Crystal record: MoW3Co2Ni8Cu2 (I4/mmm)

MoW3Co2Ni8Cu2 was derived from W2CoPt4Cu (P4/mmm; itself made from FePt2Ni by substitution) by replacing Pt by Ni, then replacing 25% of the W by Mo in an ordered pattern.

How was it computed?
PBEsol: plane-wave DFT (VASP), gave the structure
PET-OMat-S: machine-learned potential, relaxed for itself

Computing times, on virtual CPUs of a shared Intel Xeon server
Method | k-points | One run
PBEsol (VASP) | 7×7×7 | not given
PET-OMat-S | n/a | under 1 s on 1 CPU
PBEsol+DMFT (w2dynamics) | 8×8×8 | 25 min on 16 CPUs
One run is the wall time to compute the 16-atom cell from scratch, at fixed geometry with those k-points, plus any analysis of its bands, orbitals and charges, which differs between methods. DMFT's k-points and times are for primitive cells, which can have fewer atoms, and one run covers its bands and all the iterations of its loop.

The density of states is a broadened average over interpolated bands, and can be 20% or more from the value at the Fermi level itself. The spins were started parallel, and another order may lie lower.

What does the calculation predict?
Property | PBEsol | PET-OMat-S
Formation energy (eV/atom) | 0.180 | 0.186
Spin moment per atom (μB) | 0.02 | n/a
Volume per atom (Å³) | 11.70 | 12.10
Bulk modulus (GPa) | n/a | 225
Density of states within 0.4 eV of E_F (states/eV per atom) | 1.56 | n/a

It has no band gap in PBEsol, and the states at the Fermi level are mainly Ni d and W d. The force field EAM has no result, as it relaxes the crystal to another structure. Dynamical mean-field theory (PBEsol+DMFT in w2dynamics; U = 7.3 eV and J = 0.88 eV on Co d; U = 9.4 eV and J = 0.98 eV on Cu d; U = 3.2 eV and J = 0.53 eV on Mo d; U = 8.5 eV and J = 0.93 eV on Ni d) describes the paramagnet at 600 K. Such results depend on U and J. The paramagnet is a Fermi liquid. It has a mass enhancement of 1.3 and no large unscreened d moment.

What is known of its stability?
At 0 K, PET-OMat-S finds no imaginary vibration in a supercell of 64 atoms. In PBEsol it is unstable against its elements.

Where are the atoms?
The crystal is tetragonal (I4/mmm). Its primitive cell in extended XYZ format, in Å:
16
Lattice="-3.5986 3.5986 0 -3.5986 -3.5986 0 3.5986 0 7.2268" pbc="T T T"
Co -1.799 -1.799 0
Co -1.799 1.799 0
Cu -1.799 -1.799 3.613
Cu -1.799 1.799 3.613
Mo 0 0 0
W -3.599 0 0
W 0 0 3.612
W -3.599 0 3.614
Ni -5.396 0 1.799
Ni -1.801 0 1.799
Ni -3.599 -1.797 1.799
Ni -3.599 1.797 1.799
Ni 1.797 0 5.427
Ni -1.797 0 5.427
Ni 0 1.797 5.427
Ni 0 -1.797 5.427